Relaxed structures: AgCuS

Films of AgCuS with (010) faces were cut to different thicknesses. Each has the bulk's composition, and bare surfaces. Indices refer to the conventional cell of the ordered crystal (Pnma). The in-plane lattice was held at the bulk's, and all atoms relaxed.

AgCuS (Pnma), relaxed in PBEsol (Quantum ESPRESSO):
{"group": "Pnma", "cell": {"a": 7.874, "b": 3.941, "c": 6.521}, "sites": [["Ag", "4c", 0.0177, 0.75, 0.6661], ["Cu", "4c", 0.2386, 0.75, 0.3062], ["S", "4c", 0.2207, 0.75, 0.9567]]}

The (010) surface of AgCuS (Pnma), 4.0 Å film, relaxed in r2SCAN (VASP):
12
Lattice="6.574 0 0 0 8.136 0 0 0 14.9762" pbc="T T F"
Ag 1.644 4.067 5.937
Ag 1.643 8.135 5.937
S 2.892 2.033 6.057
S 0.395 6.101 6.057
Cu 4.568 2.034 7.418
Cu 5.294 6.102 7.418
Cu 1.28 2.034 7.559
Cu 2.007 6.102 7.559
S 6.179 2.035 8.919
S 3.682 6.103 8.919
Ag 4.931 0.001 9.039
Ag 4.93 4.069 9.039

The (010) surface of AgCuS (Pnma), 5.9 Å film, relaxed in r2SCAN (VASP):
18
Lattice="6.574 0 0 0 8.136 0 0 0 16.9523" pbc="T T F"
S 2.836 2.196 6.199
S 0.451 6.264 6.199
Ag 1.581 0.196 6.56
Ag 1.706 4.264 6.56
Cu 4.72 1.953 7.173
Cu 5.141 6.021 7.173
S 6.387 1.536 8.476
Cu 2.423 2.246 8.476
Ag 6.128 3.975 8.476
S 3.474 5.604 8.476
Cu 0.864 6.314 8.476
Ag 3.733 8.043 8.476
Cu 4.72 1.953 9.779
Cu 5.141 6.021 9.779
Ag 1.581 0.196 10.392
Ag 1.706 4.264 10.392
S 2.836 2.196 10.753
S 0.451 6.264 10.753

The (010) surface of AgCuS (Pnma), 7.9 Å film, relaxed in r2SCAN (VASP):
24
Lattice="6.574 0 0 0 8.136 0 0 0 18.9285" pbc="T T F"
S 2.846 2.116 6.067
S 0.441 6.184 6.067
Ag 1.681 0.055 6.491
Ag 1.606 4.123 6.491
Cu 4.686 2.093 7.16
Cu 5.175 6.161 7.16
Cu 2.369 2.076 8.272
Cu 0.918 6.144 8.272
S 6.351 1.873 8.519
S 3.51 5.941 8.519
Ag 4.597 0.053 8.867
Ag 5.264 4.121 8.867
Ag 1.31 4.015 10.061
Ag 1.977 8.083 10.061
S 3.064 2.195 10.41
S 0.223 6.263 10.41
Cu 5.656 1.992 10.656
Cu 4.205 6.06 10.656
Cu 1.399 1.975 11.769
Cu 1.888 6.043 11.769
Ag 4.968 4.013 12.438
Ag 4.893 8.081 12.438
S 6.133 1.952 12.861
S 3.728 6.02 12.861
